Relaxed structures: HgZnTe2

Films of HgZnTe2 with (11-20) faces were cut to different thicknesses. Each has the bulk's composition, and bare surfaces. The in-plane lattice was held at the bulk's, and all atoms relaxed.

The (11-20) surface of HgZnTe2 (P3m1), 4.4 Å film, relaxed in PBEsol (VASP):
8
Lattice="7.3258 0 0 0 7.6811 0 0 0 15.2173" pbc="T T F"
Te 4.828 1.19 6.154
Te 0.952 6.493 6.398
Zn 7.157 0.988 7.231
Hg 3.545 6.691 7.323
Hg 3.545 2.85 7.895
Zn 7.157 4.829 7.986
Te 0.952 2.653 8.819
Te 4.828 5.031 9.064

The (11-20) surface of HgZnTe2 (P3m1), 6.7 Å film, relaxed in PBEsol (VASP):
12
Lattice="7.3258 0 0 0 7.6811 0 0 0 17.4347" pbc="T T F"
Te 4.773 1.451 6.234
Te 0.84 6.286 6.434
Hg 3.478 6.822 6.947
Zn 7.135 0.875 7.074
Hg 3.835 2.355 8.717
Te 0.947 2.575 8.717
Te 4.777 5.074 8.717
Zn 0.116 5.212 8.717
Zn 7.135 0.875 10.36
Hg 3.478 6.822 10.488
Te 0.84 6.286 11.001
Te 4.773 1.451 11.201

The (11-20) surface of HgZnTe2 (P3m1), 8.9 Å film, relaxed in PBEsol (VASP):
16
Lattice="7.3258 0 0 0 7.6811 0 0 0 19.652" pbc="T T F"
Te 4.762 1.393 6.123
Te 0.836 6.331 6.493
Zn 7.073 0.894 7.128
Hg 3.47 6.839 7.059
Hg 3.742 2.45 8.489
Te 0.905 2.575 8.745
Zn 0.094 5.155 8.702
Te 4.758 5.087 8.791
Te 4.758 1.246 10.861
Te 0.905 6.416 10.907
Zn 0.094 1.315 10.95
Hg 3.742 6.291 11.163
Zn 7.073 4.734 12.524
Hg 3.47 2.999 12.593
Te 0.836 2.49 13.159
Te 4.762 5.234 13.529
